Relaxed structures: ScPb2NbO6

In ScPb2NbO6, a fraction x of the Nb atoms was replaced by Bi. Every composition used one cell of 20 atoms with 2 of these sites, and the atoms and the lattice relaxed.

Sc2Pb4NbBiO12 (Pmm2), unstable to distortion according to a learned potential, relaxed in PBEsol (VASP):
{"group": "Pmm2", "cell": {"a": 5.827, "b": 8.177, "c": 5.894}, "sites": [["Bi", "1b", 0, 0.5, 0.5124], ["Nb", "1d", 0.5, 0.5, 0.0037], ["O", "2e", 0.2285, 0, 0.7963], ["O", "2e", 0.2655, 0, 0.289], ["O", "2f", 0.2518, 0.5, 0.7962], ["O", "2f", 0.2723, 0.5, 0.2876], ["O", "2g", 0, 0.2524, 0.5612], ["O", "2h", 0.5, 0.2603, 0.0485], ["Pb", "2g", 0, 0.2145, 0.9692], ["Pb", "2h", 0.5, 0.2273, 0.4501], ["Sc", "1a", 0, 0, 0.5084], ["Sc", "1c", 0.5, 0, 0.0075]]}
